Relaxed structures: Al6NP4As

Hydrostatic pressure was applied to Al6NP4As. The atoms and the lattice relaxed at each pressure.

Al6NP4As (P3m1), unstable to distortion according to a learned potential, relaxed in HSE06 (VASP):
{"group": "P3m1", "cell": {"a": 3.772, "c": 18.55}, "sites": [["Al", "1a", 0, 0, 0.518], ["Al", "1a", 0, 0, 0.999], ["Al", "1b", "1/3", "2/3", 0.1715], ["Al", "1b", "1/3", "2/3", 0.6454], ["Al", "1c", "2/3", "1/3", 0.344], ["Al", "1c", "2/3", "1/3", 0.8267], ["As", "1b", "1/3", "2/3", 0.776], ["N", "1a", 0, 0, 0.6193], ["P", "1a", 0, 0, 0.1263], ["P", "1b", "1/3", "2/3", 0.2988], ["P", "1c", "2/3", "1/3", 0.4712], ["P", "1c", "2/3", "1/3", 0.9538]]}

Al6NP4As (P3m1), unstable to distortion according to a learned potential, relaxed in optB86b-vdW (VASP):
{"group": "P3m1", "cell": {"a": 3.789, "c": 18.625}, "sites": [["Al", "1a", 0, 0, 0.5175], ["Al", "1a", 0, 0, 0.9992], ["Al", "1b", "1/3", "2/3", 0.1716], ["Al", "1b", "1/3", "2/3", 0.6452], ["Al", "1c", "2/3", "1/3", 0.3438], ["Al", "1c", "2/3", "1/3", 0.8272], ["As", "1b", "1/3", "2/3", 0.7761], ["N", "1a", 0, 0, 0.6193], ["P", "1a", 0, 0, 0.1264], ["P", "1b", "1/3", "2/3", 0.2987], ["P", "1c", "2/3", "1/3", 0.4709], ["P", "1c", "2/3", "1/3", 0.9542]]}

Al6NP4As (P3m1), unstable to distortion according to a learned potential, relaxed in rSCAN (GPAW):
{"group": "P3m1", "cell": {"a": 3.776, "c": 18.552}, "sites": [["Al", "1a", 0, 0, 0.5177], ["Al", "1a", 0, 0, 0.999], ["Al", "1b", "1/3", "2/3", 0.1714], ["Al", "1b", "1/3", "2/3", 0.6457], ["Al", "1c", "2/3", "1/3", 0.3438], ["Al", "1c", "2/3", "1/3", 0.8268], ["As", "1b", "1/3", "2/3", 0.7762], ["N", "1a", 0, 0, 0.6193], ["P", "1a", 0, 0, 0.1263], ["P", "1b", "1/3", "2/3", 0.2987], ["P", "1c", "2/3", "1/3", 0.4711], ["P", "1c", "2/3", "1/3", 0.9539]]}

Al6NP4As (P3m1), unstable to distortion according to a learned potential, relaxed in MS1 (VASP):
{"group": "P3m1", "cell": {"a": 3.794, "c": 18.588}, "sites": [["Al", "1a", 0, 0, 0.5176], ["Al", "1a", 0, 0, 0.999], ["Al", "1b", "1/3", "2/3", 0.1714], ["Al", "1b", "1/3", "2/3", 0.6453], ["Al", "1c", "2/3", "1/3", 0.3437], ["Al", "1c", "2/3", "1/3", 0.8269], ["As", "1b", "1/3", "2/3", 0.7764], ["N", "1a", 0, 0, 0.6191], ["P", "1a", 0, 0, 0.1265], ["P", "1b", "1/3", "2/3", 0.2989], ["P", "1c", "2/3", "1/3", 0.4712], ["P", "1c", "2/3", "1/3", 0.9542]]}

Al6NP4As (P3m1), at 2 GPa, relaxed in HSE06 (VASP):
{"group": "P3m1", "cell": {"a": 3.745, "c": 18.445}, "sites": [["Al", "1a", 0, 0, 0.5181], ["Al", "1a", 0, 0, 0.999], ["Al", "1b", "1/3", "2/3", 0.1716], ["Al", "1b", "1/3", "2/3", 0.6453], ["Al", "1c", "2/3", "1/3", 0.344], ["Al", "1c", "2/3", "1/3", 0.8267], ["As", "1b", "1/3", "2/3", 0.7758], ["N", "1a", 0, 0, 0.6197], ["P", "1a", 0, 0, 0.1262], ["P", "1b", "1/3", "2/3", 0.2987], ["P", "1c", "2/3", "1/3", 0.4712], ["P", "1c", "2/3", "1/3", 0.9537]]}

Al6NP4As (P3m1), at 2 GPa, relaxed in PBEsol (GPAW):
{"group": "P3m1", "cell": {"a": 3.749, "c": 18.478}, "sites": [["Al", "1a", 0, 0, 0.5181], ["Al", "1a", 0, 0, 0.9991], ["Al", "1b", "1/3", "2/3", 0.1716], ["Al", "1b", "1/3", "2/3", 0.6449], ["Al", "1c", "2/3", "1/3", 0.3441], ["Al", "1c", "2/3", "1/3", 0.8268], ["As", "1b", "1/3", "2/3", 0.7754], ["N", "1a", 0, 0, 0.6202], ["P", "1a", 0, 0, 0.1261], ["P", "1b", "1/3", "2/3", 0.2987], ["P", "1c", "2/3", "1/3", 0.4711], ["P", "1c", "2/3", "1/3", 0.9537]]}

Al6NP4As (P3m1), at 2 GPa, relaxed in r2SCAN (VASP):
{"group": "P3m1", "cell": {"a": 3.748, "c": 18.443}, "sites": [["Al", "1a", 0, 0, 0.5179], ["Al", "1a", 0, 0, 0.999], ["Al", "1b", "1/3", "2/3", 0.1715], ["Al", "1b", "1/3", "2/3", 0.6456], ["Al", "1c", "2/3", "1/3", 0.3439], ["Al", "1c", "2/3", "1/3", 0.8268], ["As", "1b", "1/3", "2/3", 0.776], ["N", "1a", 0, 0, 0.6197], ["P", "1a", 0, 0, 0.1262], ["P", "1b", "1/3", "2/3", 0.2986], ["P", "1c", "2/3", "1/3", 0.471], ["P", "1c", "2/3", "1/3", 0.9538]]}

Al6NP4As (P3m1), at 2 GPa, relaxed in rSCAN (GPAW):
{"group": "P3m1", "cell": {"a": 3.749, "c": 18.445}, "sites": [["Al", "1a", 0, 0, 0.5179], ["Al", "1a", 0, 0, 0.999], ["Al", "1b", "1/3", "2/3", 0.1715], ["Al", "1b", "1/3", "2/3", 0.6456], ["Al", "1c", "2/3", "1/3", 0.3439], ["Al", "1c", "2/3", "1/3", 0.8268], ["As", "1b", "1/3", "2/3", 0.776], ["N", "1a", 0, 0, 0.6197], ["P", "1a", 0, 0, 0.1262], ["P", "1b", "1/3", "2/3", 0.2987], ["P", "1c", "2/3", "1/3", 0.471], ["P", "1c", "2/3", "1/3", 0.9538]]}

Al6NP4As (P3m1), at 2 GPa, relaxed in MS1 (VASP):
{"group": "P3m1", "cell": {"a": 3.766, "c": 18.479}, "sites": [["Al", "1a", 0, 0, 0.5178], ["Al", "1a", 0, 0, 0.999], ["Al", "1b", "1/3", "2/3", 0.1714], ["Al", "1b", "1/3", "2/3", 0.6452], ["Al", "1c", "2/3", "1/3", 0.3438], ["Al", "1c", "2/3", "1/3", 0.8269], ["As", "1b", "1/3", "2/3", 0.7761], ["N", "1a", 0, 0, 0.6195], ["P", "1a", 0, 0, 0.1263], ["P", "1b", "1/3", "2/3", 0.2988], ["P", "1c", "2/3", "1/3", 0.4712], ["P", "1c", "2/3", "1/3", 0.954]]}

Al6NP4As (P3m1), at 4 GPa, relaxed in HSE06 (VASP):
{"group": "P3m1", "cell": {"a": 3.72, "c": 18.349}, "sites": [["Al", "1a", 0, 0, 0.5182], ["Al", "1a", 0, 0, 0.999], ["Al", "1b", "1/3", "2/3", 0.1716], ["Al", "1b", "1/3", "2/3", 0.6452], ["Al", "1c", "2/3", "1/3", 0.3441], ["Al", "1c", "2/3", "1/3", 0.8268], ["As", "1b", "1/3", "2/3", 0.7755], ["N", "1a", 0, 0, 0.62], ["P", "1a", 0, 0, 0.1261], ["P", "1b", "1/3", "2/3", 0.2987], ["P", "1c", "2/3", "1/3", 0.4711], ["P", "1c", "2/3", "1/3", 0.9536]]}

Al6NP4As (P3m1), at 4 GPa, relaxed in PBEsol (GPAW):
{"group": "P3m1", "cell": {"a": 3.722, "c": 18.379}, "sites": [["Al", "1a", 0, 0, 0.5183], ["Al", "1a", 0, 0, 0.9991], ["Al", "1b", "1/3", "2/3", 0.1717], ["Al", "1b", "1/3", "2/3", 0.6448], ["Al", "1c", "2/3", "1/3", 0.3442], ["Al", "1c", "2/3", "1/3", 0.8269], ["As", "1b", "1/3", "2/3", 0.7751], ["N", "1a", 0, 0, 0.6206], ["P", "1a", 0, 0, 0.126], ["P", "1b", "1/3", "2/3", 0.2986], ["P", "1c", "2/3", "1/3", 0.4711], ["P", "1c", "2/3", "1/3", 0.9535]]}

Al6NP4As (P3m1), at 4 GPa, relaxed in r2SCAN (VASP):
{"group": "P3m1", "cell": {"a": 3.723, "c": 18.346}, "sites": [["Al", "1a", 0, 0, 0.518], ["Al", "1a", 0, 0, 0.999], ["Al", "1b", "1/3", "2/3", 0.1715], ["Al", "1b", "1/3", "2/3", 0.6455], ["Al", "1c", "2/3", "1/3", 0.344], ["Al", "1c", "2/3", "1/3", 0.8269], ["As", "1b", "1/3", "2/3", 0.7757], ["N", "1a", 0, 0, 0.62], ["P", "1a", 0, 0, 0.1261], ["P", "1b", "1/3", "2/3", 0.2986], ["P", "1c", "2/3", "1/3", 0.471], ["P", "1c", "2/3", "1/3", 0.9537]]}

Al6NP4As (P3m1), at 4 GPa, relaxed in rSCAN (GPAW):
{"group": "P3m1", "cell": {"a": 3.724, "c": 18.348}, "sites": [["Al", "1a", 0, 0, 0.518], ["Al", "1a", 0, 0, 0.9991], ["Al", "1b", "1/3", "2/3", 0.1716], ["Al", "1b", "1/3", "2/3", 0.6455], ["Al", "1c", "2/3", "1/3", 0.344], ["Al", "1c", "2/3", "1/3", 0.8268], ["As", "1b", "1/3", "2/3", 0.7757], ["N", "1a", 0, 0, 0.62], ["P", "1a", 0, 0, 0.1261], ["P", "1b", "1/3", "2/3", 0.2986], ["P", "1c", "2/3", "1/3", 0.471], ["P", "1c", "2/3", "1/3", 0.9537]]}

Al6NP4As (P3m1), at 4 GPa, relaxed in MS1 (VASP):
{"group": "P3m1", "cell": {"a": 3.74, "c": 18.379}, "sites": [["Al", "1a", 0, 0, 0.518], ["Al", "1a", 0, 0, 0.999], ["Al", "1b", "1/3", "2/3", 0.1715], ["Al", "1b", "1/3", "2/3", 0.6451], ["Al", "1c", "2/3", "1/3", 0.3439], ["Al", "1c", "2/3", "1/3", 0.8269], ["As", "1b", "1/3", "2/3", 0.7758], ["N", "1a", 0, 0, 0.6199], ["P", "1a", 0, 0, 0.1262], ["P", "1b", "1/3", "2/3", 0.2988], ["P", "1c", "2/3", "1/3", 0.4712], ["P", "1c", "2/3", "1/3", 0.9539]]}

Al6NP4As (P3m1), at 6 GPa, relaxed in HSE06 (VASP):
{"group": "P3m1", "cell": {"a": 3.696, "c": 18.262}, "sites": [["Al", "1a", 0, 0, 0.5184], ["Al", "1a", 0, 0, 0.9991], ["Al", "1b", "1/3", "2/3", 0.1717], ["Al", "1b", "1/3", "2/3", 0.6451], ["Al", "1c", "2/3", "1/3", 0.3442], ["Al", "1c", "2/3", "1/3", 0.8268], ["As", "1b", "1/3", "2/3", 0.7753], ["N", "1a", 0, 0, 0.6203], ["P", "1a", 0, 0, 0.126], ["P", "1b", "1/3", "2/3", 0.2986], ["P", "1c", "2/3", "1/3", 0.4711], ["P", "1c", "2/3", "1/3", 0.9535]]}

Al6NP4As (P3m1), at 6 GPa, relaxed in PBEsol (GPAW):
{"group": "P3m1", "cell": {"a": 3.697, "c": 18.289}, "sites": [["Al", "1a", 0, 0, 0.5185], ["Al", "1a", 0, 0, 0.9992], ["Al", "1b", "1/3", "2/3", 0.1718], ["Al", "1b", "1/3", "2/3", 0.6447], ["Al", "1c", "2/3", "1/3", 0.3443], ["Al", "1c", "2/3", "1/3", 0.8269], ["As", "1b", "1/3", "2/3", 0.7748], ["N", "1a", 0, 0, 0.621], ["P", "1a", 0, 0, 0.1259], ["P", "1b", "1/3", "2/3", 0.2985], ["P", "1c", "2/3", "1/3", 0.471], ["P", "1c", "2/3", "1/3", 0.9534]]}

Al6NP4As (P3m1), at 6 GPa, relaxed in r2SCAN (VASP):
{"group": "P3m1", "cell": {"a": 3.7, "c": 18.258}, "sites": [["Al", "1a", 0, 0, 0.5181], ["Al", "1a", 0, 0, 0.9991], ["Al", "1b", "1/3", "2/3", 0.1716], ["Al", "1b", "1/3", "2/3", 0.6454], ["Al", "1c", "2/3", "1/3", 0.3441], ["Al", "1c", "2/3", "1/3", 0.8269], ["As", "1b", "1/3", "2/3", 0.7755], ["N", "1a", 0, 0, 0.6203], ["P", "1a", 0, 0, 0.126], ["P", "1b", "1/3", "2/3", 0.2985], ["P", "1c", "2/3", "1/3", 0.4709], ["P", "1c", "2/3", "1/3", 0.9536]]}

Al6NP4As (P3m1), at 6 GPa, relaxed in rSCAN (GPAW):
{"group": "P3m1", "cell": {"a": 3.7, "c": 18.259}, "sites": [["Al", "1a", 0, 0, 0.5181], ["Al", "1a", 0, 0, 0.9991], ["Al", "1b", "1/3", "2/3", 0.1716], ["Al", "1b", "1/3", "2/3", 0.6454], ["Al", "1c", "2/3", "1/3", 0.3441], ["Al", "1c", "2/3", "1/3", 0.8269], ["As", "1b", "1/3", "2/3", 0.7755], ["N", "1a", 0, 0, 0.6203], ["P", "1a", 0, 0, 0.126], ["P", "1b", "1/3", "2/3", 0.2985], ["P", "1c", "2/3", "1/3", 0.4709], ["P", "1c", "2/3", "1/3", 0.9536]]}

Al6NP4As (P3m1), at 6 GPa, relaxed in MS1 (VASP):
{"group": "P3m1", "cell": {"a": 3.716, "c": 18.287}, "sites": [["Al", "1a", 0, 0, 0.5181], ["Al", "1a", 0, 0, 0.999], ["Al", "1b", "1/3", "2/3", 0.1715], ["Al", "1b", "1/3", "2/3", 0.645], ["Al", "1c", "2/3", "1/3", 0.344], ["Al", "1c", "2/3", "1/3", 0.8269], ["As", "1b", "1/3", "2/3", 0.7755], ["N", "1a", 0, 0, 0.6202], ["P", "1a", 0, 0, 0.1261], ["P", "1b", "1/3", "2/3", 0.2987], ["P", "1c", "2/3", "1/3", 0.4712], ["P", "1c", "2/3", "1/3", 0.9537]]}

Al6NP4As (P3m1), at 8 GPa, relaxed in HSE06 (VASP):
{"group": "P3m1", "cell": {"a": 3.674, "c": 18.181}, "sites": [["Al", "1a", 0, 0, 0.5185], ["Al", "1a", 0, 0, 0.9991], ["Al", "1b", "1/3", "2/3", 0.1718], ["Al", "1b", "1/3", "2/3", 0.645], ["Al", "1c", "2/3", "1/3", 0.3443], ["Al", "1c", "2/3", "1/3", 0.8268], ["As", "1b", "1/3", "2/3", 0.775], ["N", "1a", 0, 0, 0.6206], ["P", "1a", 0, 0, 0.1259], ["P", "1b", "1/3", "2/3", 0.2985], ["P", "1c", "2/3", "1/3", 0.471], ["P", "1c", "2/3", "1/3", 0.9534]]}

Al6NP4As (P3m1), at 8 GPa, relaxed in PBEsol (GPAW):
{"group": "P3m1", "cell": {"a": 3.674, "c": 18.207}, "sites": [["Al", "1a", 0, 0, 0.5186], ["Al", "1a", 0, 0, 0.9992], ["Al", "1b", "1/3", "2/3", 0.1719], ["Al", "1b", "1/3", "2/3", 0.6446], ["Al", "1c", "2/3", "1/3", 0.3444], ["Al", "1c", "2/3", "1/3", 0.8269], ["As", "1b", "1/3", "2/3", 0.7745], ["N", "1a", 0, 0, 0.6213], ["P", "1a", 0, 0, 0.1258], ["P", "1b", "1/3", "2/3", 0.2985], ["P", "1c", "2/3", "1/3", 0.471], ["P", "1c", "2/3", "1/3", 0.9533]]}

Al6NP4As (P3m1), at 8 GPa, relaxed in r2SCAN (VASP):
{"group": "P3m1", "cell": {"a": 3.678, "c": 18.176}, "sites": [["Al", "1a", 0, 0, 0.5184], ["Al", "1a", 0, 0, 0.9991], ["Al", "1b", "1/3", "2/3", 0.1717], ["Al", "1b", "1/3", "2/3", 0.6453], ["Al", "1c", "2/3", "1/3", 0.3442], ["Al", "1c", "2/3", "1/3", 0.8269], ["As", "1b", "1/3", "2/3", 0.7752], ["N", "1a", 0, 0, 0.6207], ["P", "1a", 0, 0, 0.1259], ["P", "1b", "1/3", "2/3", 0.2985], ["P", "1c", "2/3", "1/3", 0.471], ["P", "1c", "2/3", "1/3", 0.9534]]}

Al6NP4As (P3m1), at 8 GPa, relaxed in optB86b-vdW (VASP):
{"group": "P3m1", "cell": {"a": 3.684, "c": 18.231}, "sites": [["Al", "1a", 0, 0, 0.5182], ["Al", "1a", 0, 0, 0.9994], ["Al", "1b", "1/3", "2/3", 0.1718], ["Al", "1b", "1/3", "2/3", 0.6447], ["Al", "1c", "2/3", "1/3", 0.3442], ["Al", "1c", "2/3", "1/3", 0.8272], ["As", "1b", "1/3", "2/3", 0.7749], ["N", "1a", 0, 0, 0.6207], ["P", "1a", 0, 0, 0.126], ["P", "1b", "1/3", "2/3", 0.2984], ["P", "1c", "2/3", "1/3", 0.4708], ["P", "1c", "2/3", "1/3", 0.9536]]}

Al6NP4As (P3m1), at 8 GPa, relaxed in rSCAN (GPAW):
{"group": "P3m1", "cell": {"a": 3.678, "c": 18.177}, "sites": [["Al", "1a", 0, 0, 0.5183], ["Al", "1a", 0, 0, 0.9991], ["Al", "1b", "1/3", "2/3", 0.1717], ["Al", "1b", "1/3", "2/3", 0.6453], ["Al", "1c", "2/3", "1/3", 0.3441], ["Al", "1c", "2/3", "1/3", 0.8269], ["As", "1b", "1/3", "2/3", 0.7752], ["N", "1a", 0, 0, 0.6206], ["P", "1a", 0, 0, 0.1259], ["P", "1b", "1/3", "2/3", 0.2985], ["P", "1c", "2/3", "1/3", 0.4709], ["P", "1c", "2/3", "1/3", 0.9534]]}

Al6NP4As (P3m1), at 8 GPa, relaxed in MS1 (VASP):
{"group": "P3m1", "cell": {"a": 3.694, "c": 18.203}, "sites": [["Al", "1a", 0, 0, 0.5183], ["Al", "1a", 0, 0, 0.999], ["Al", "1b", "1/3", "2/3", 0.1716], ["Al", "1b", "1/3", "2/3", 0.6449], ["Al", "1c", "2/3", "1/3", 0.3441], ["Al", "1c", "2/3", "1/3", 0.8269], ["As", "1b", "1/3", "2/3", 0.7752], ["N", "1a", 0, 0, 0.6205], ["P", "1a", 0, 0, 0.126], ["P", "1b", "1/3", "2/3", 0.2987], ["P", "1c", "2/3", "1/3", 0.4712], ["P", "1c", "2/3", "1/3", 0.9536]]}
